Crystal record: CoV2 (Fm-3m)

This crystal was modelled from CoSi2 (Fm-3m) by replacing Si by V.

Method
We optimised the atoms and lattice with plane-wave PBEsol in VASP, keeping the symmetry. For comparison we relaxed it with the machine-learned potential MACE-MPA-0, r2SCAN (GPAW) and PBE (GPAW).

Computing times, on virtual CPUs of a shared server
Method | k-points | One run
PBEsol (VASP) | 11×11×11 | not given
PBE (GPAW) | 11×11×11 | 38 s on 2 CPUs
r2SCAN (GPAW) | 11×11×11 | 90 s on 2 CPUs
MACE-MPA-0 | n/a | under 1 s on 1 CPU
One run is the wall time to compute the 3-atom cell from scratch, at fixed geometry with those k-points, plus any analysis of its bands, orbitals and charges, which differs between methods.

A machine-learned potential finds that this structure, once disturbed, distorts and gains at least 28 meV per atom. The density of states is a broadened average over interpolated bands, and can be 20% or more from the value at the Fermi level itself. The properties listed below are for a state with no moment on Co. The Fermi velocity is from interpolated bands, which at times puts it 10 to 20% too low.

Structure
The crystal is cubic (Fm-3m). Its primitive cell in JSON:
{"lattice_angstrom": [[0.0, 2.7383, 2.7383], [2.7383, 0.0, 2.7383], [2.7383, 2.7383, 0.0]], "species": ["V", "V", "Co"], "fractional": [[0.75, 0.75, 0.75], [0.25, 0.25, 0.25], [0.0, 0.0, 0.0]]}

Stability
At 0 K, PBEsol finds it unstable against strain, though r2SCAN finds no imaginary vibration at the zone centre. In PBEsol it is unstable against its elements.

Properties
Property | PBEsol | MACE-MPA-0 | r2SCAN | PBE
Formation energy (eV/atom) | 0.372 | 0.341 | 0.411 | 0.343
Volume per atom (Å³) | 13.69 | 14.16 | 14.07 | 14.32
Density of states at E_F (states/eV per atom) | 1.74 | n/a | 1.52 | 1.78
Highest phonon at Γ (cm⁻¹) | 247 | 162 | 259 | 243
Mean Fermi velocity (10⁵ m/s) | 2.3 | n/a | 2.5 | 2.2

It has no band gap in PBEsol, and the states at the Fermi level are mainly V d and Co d.